Trigonal In3P2 from first principles

In3P2 was built from In3Sb2 (P-3m1) by replacing Sb by P.

Our DFT code relaxed the cell in r2SCAN, with our DFT code's soft PAW datasets, plane waves to 500 eV, Gaussian smearing of 0.1 eV. A copy was also relaxed with the hybrid HSE06 (our DFT code) and PBEsol (our DFT code).

Computing times, on virtual CPUs of a shared AMD EPYC server
Method | k-points | One run
r2SCAN (our DFT code) | 8×8×5 | 26 s on 1 CPU
PBEsol (our DFT code) | 8×8×5 | 17 s on 1 CPU
r2SCAN+SOC (our DFT code) | 8×8×5 | 38 s on 1 CPU
HSE06 (our DFT code) | 7×7×4 | 32 s on 2 CPUs
HSE03 (our DFT code) | 7×7×4 | 37 s on 2 CPUs
RPA@r2SCAN (VASP) | n/a | not given
One run is the wall time to compute the 5-atom cell from scratch, at fixed geometry with those k-points, plus any analysis of its bands, orbitals and charges, which differs between methods. The RPA's time for a cell covers about twenty starts of its program, on the primitive cell and several k-meshes, which count as one run.

The formation energy's elemental references include orthorhombic P. HSE06 tends to make a metal's bands too wide and its moments too large, so a GGA is often nearer to measurement. The density of states is a broadened average over interpolated bands, and can be 20% or more from the value at the Fermi level itself.

The crystal is trigonal (P-3m1). Its primitive cell in JSON:
{"lattice_angstrom": [[4.5622, 0.0, 0.0], [-2.2811, 3.951, 0.0], [0.0, 0.0, 6.8417]], "species": ["In", "In", "In", "P", "P"], "fractional": [[0.0, 0.0, 0.0], [0.3333, 0.6667, 0.342], [0.6667, 0.3333, 0.658], [0.3333, 0.6667, 0.7492], [0.6667, 0.3333, 0.2508]]}

Formation energy (eV/atom): r2SCAN gives 0.017, HSE06 gives 0.059, PBEsol gives 0.059
Volume per atom (Å³): r2SCAN gives 24.66, HSE06 gives 24.59, PBEsol gives 23.34
Density of states at E_F (states/eV per atom): r2SCAN gives 0.34, HSE06 gives 0.29, PBEsol gives 0.33
Highest phonon at Γ (cm⁻¹): r2SCAN gives 220, PBEsol gives 215

It has no band gap in r2SCAN, and the states at the Fermi level are mainly In s, In p and P p. It has none in HSE06 or HSE03 either. With 11×11×7 k-points in place of 8×8×5, r2SCAN gives a density of states at E_F of 0.31 states/eV per atom. The machine-learned potential MACE-MPA-0 has no result, as it relaxes the crystal to another structure.

At 0 K, r2SCAN finds no imaginary vibration at the zone centre, though PBEsol finds it unstable against strain. The RPA's numerical error is about 5 meV per atom in a crystal with a clear gap and 15 in one without, or at times three times that, so it doesn't resolve smaller differences. In RPA@r2SCAN (VASP), at the r2SCAN geometry, this crystal's formation energy from the elements is 0.045 eV/atom.